Crystal record: Cd2Mg3S3Se2 (R3m)

Cd2Mg3S3Se2 was built from Cd2Zn3S3Se2 (R3m; itself made from ZnS by substitution) by replacing Zn by Mg.

Method
Structure relaxed by PBEsol in the program VASP. Relaxed separately: the machine-learned potential MACE-MPA-0.

Computing times, on virtual CPUs of a shared server
Method | k-points | One run
PBEsol (VASP) | 9×9×9 | 2.7 min on 6 CPUs
MACE-MPA-0 | n/a | under 1 s on 1 CPU
One run is the wall time to compute the 10-atom cell from scratch, at fixed geometry with those k-points, plus any analysis of its bands, orbitals and charges, which differs between methods.

The formation energy's elemental references include the S8 molecule.

Structure
The crystal is trigonal (R3m). Its primitive cell in POSCAR format:
Cd2Mg3S3Se2
1.0
-2.0661 3.5786 0
2.0661 3.5786 0
-2.0661 -1.1929 -16.8134
S Mg Se Cd
3 3 2 2
Direct
0.9147 0.1706 0.2559
0.5146 0.9707 0.4561
0.7851 0.4297 0.6446
0.4662 0.0676 0.6014
0.7366 0.5267 0.7901
0.0011 0.9979 0.9968
0.317 0.3661 0.0491
0.052 0.8959 0.8439
0.2647 0.4705 0.2058
0.8646 0.2708 0.4063

Stability
At 0 K, MACE-MPA-0 finds no imaginary vibration in a supercell of 40 atoms.

Properties
Property | PBEsol | MACE-MPA-0
Band gap (eV) | 1.71 | n/a
Formation energy (eV/atom) | −1.019 | −1.048
Volume per atom (Å³) | 24.86 | 26.03
Bulk modulus (GPa) | n/a | 48
Harmonic-mean electron mass (m_e) | 0.185 | n/a
Harmonic-mean hole mass (m_e) | 0.50 | n/a

In PBEsol the gap is direct; the valence edge is mainly S p; the conduction edge is mainly Cd s and S s.